Relaxed structures: In5GaPAs5

In In5GaPAs5, one As atom in 15 (site 2 of 5) was replaced by S or Ge. All runs used one cell of 36 atoms, in which the atoms and the lattice relaxed.

In5GaPAs5 (P3m1), relaxed in LDA (CP2K):
{"group": "P3m1", "cell": {"a": 4.202, "c": 20.64}, "sites": [["As", "1a", 0, 0, 0.0005], ["As", "1a", 0, 0, 0.4953], ["As", "1b", "1/3", "2/3", 0.1718], ["As", "1c", "2/3", "1/3", 0.3428], ["As", "1c", "2/3", "1/3", 0.8292], ["Ga", "1c", "2/3", "1/3", 0.461], ["In", "1a", 0, 0, 0.127], ["In", "1a", 0, 0, 0.6224], ["In", "1b", "1/3", "2/3", 0.2983], ["In", "1b", "1/3", "2/3", 0.7843], ["In", "1c", "2/3", "1/3", 0.9555], ["P", "1b", "1/3", "2/3", 0.6619]]}

S substituting for As (site 2 of 5) in In5GaPAs5 (P3m1), 1 in 15, relaxed in PBEsol (Quantum ESPRESSO):
{"group": "P31m", "cell": {"a": 7.354, "c": 20.676}, "sites": [["As", "1a", 0, 0, 0.6569], ["As", "2b", "1/3", "2/3", 0.1703], ["As", "2b", "1/3", "2/3", 0.6574], ["As", "3c", 0, 0.3342, 0.8286], ["As", "3c", 0, 0.6654, 0.5052], ["As", "3c", 0, 0.6669, 0.0005], ["Ga", "1a", 0, 0, 0.5376], ["Ga", "2b", "1/3", "2/3", 0.5384], ["In", "1a", 0, 0, 0.0442], ["In", "2b", "1/3", "2/3", 0.0431], ["In", "3c", 0, 0.333, 0.7009], ["In", "3c", 0, 0.3344, 0.2165], ["In", "3c", 0, 0.6647, 0.3777], ["In", "3c", 0, 0.6682, 0.8724], ["P", "3c", 0, 0.3306, 0.3385], ["S", "1a", 0, 0, 0.1725]]}

S substituting for As (site 2 of 5) in In5GaPAs5 (P3m1), 1 in 15, relaxed in LDA (CP2K):
{"group": "P31m", "cell": {"a": 7.303, "c": 20.532}, "sites": [["As", "1a", 0, 0, 0.6569], ["As", "2b", "1/3", "2/3", 0.1702], ["As", "2b", "1/3", "2/3", 0.6574], ["As", "3c", 0, 0.3342, 0.8286], ["As", "3c", 0, 0.6654, 0.5053], ["As", "3c", 0, 0.667, 0.0004], ["Ga", "1a", 0, 0, 0.5377], ["Ga", "2b", "1/3", "2/3", 0.5384], ["In", "1a", 0, 0, 0.0443], ["In", "2b", "1/3", "2/3", 0.0431], ["In", "3c", 0, 0.3331, 0.7009], ["In", "3c", 0, 0.3344, 0.2164], ["In", "3c", 0, 0.6648, 0.3778], ["In", "3c", 0, 0.6682, 0.8724], ["P", "3c", 0, 0.3307, 0.3385], ["S", "1a", 0, 0, 0.1724]]}

Ge substituting for As (site 2 of 5) in In5GaPAs5 (P3m1), 1 in 15, relaxed in PBEsol (Quantum ESPRESSO):
{"group": "P31m", "cell": {"a": 7.334, "c": 20.724}, "sites": [["As", "1a", 0, 0, 0.6575], ["As", "2b", "1/3", "2/3", 0.1717], ["As", "2b", "1/3", "2/3", 0.6574], ["As", "3c", 0, 0.3325, 0.8283], ["As", "3c", 0, 0.6669, 0.9994], ["As", "3c", 0, 0.6669, 0.5049], ["Ga", "1a", 0, 0, 0.5387], ["Ga", "2b", "1/3", "2/3", 0.5386], ["Ge", "1a", 0, 0, 0.1701], ["In", "1a", 0, 0, 0.0453], ["In", "2b", "1/3", "2/3", 0.0447], ["In", "3c", 0, 0.3281, 0.2153], ["In", "3c", 0, 0.3334, 0.7015], ["In", "3c", 0, 0.6657, 0.8728], ["In", "3c", 0, 0.668, 0.377], ["P", "3c", 0, 0.3349, 0.3385]]}

Ge substituting for As (site 2 of 5) in In5GaPAs5 (P3m1), 1 in 15, relaxed in LDA (CP2K):
{"group": "P31m", "cell": {"a": 7.285, "c": 20.584}, "sites": [["As", "1a", 0, 0, 0.6574], ["As", "2b", "1/3", "2/3", 0.1716], ["As", "2b", "1/3", "2/3", 0.6574], ["As", "3c", 0, 0.3326, 0.8284], ["As", "3c", 0, 0.6669, 0.505], ["As", "3c", 0, 0.6672, 0.9995], ["Ga", "1a", 0, 0, 0.5387], ["Ga", "2b", "1/3", "2/3", 0.5386], ["Ge", "1a", 0, 0, 0.1703], ["In", "1a", 0, 0, 0.0457], ["In", "2b", "1/3", "2/3", 0.0446], ["In", "3c", 0, 0.3278, 0.215], ["In", "3c", 0, 0.3334, 0.7015], ["In", "3c", 0, 0.6658, 0.8729], ["In", "3c", 0, 0.668, 0.3772], ["P", "3c", 0, 0.3348, 0.3384]]}
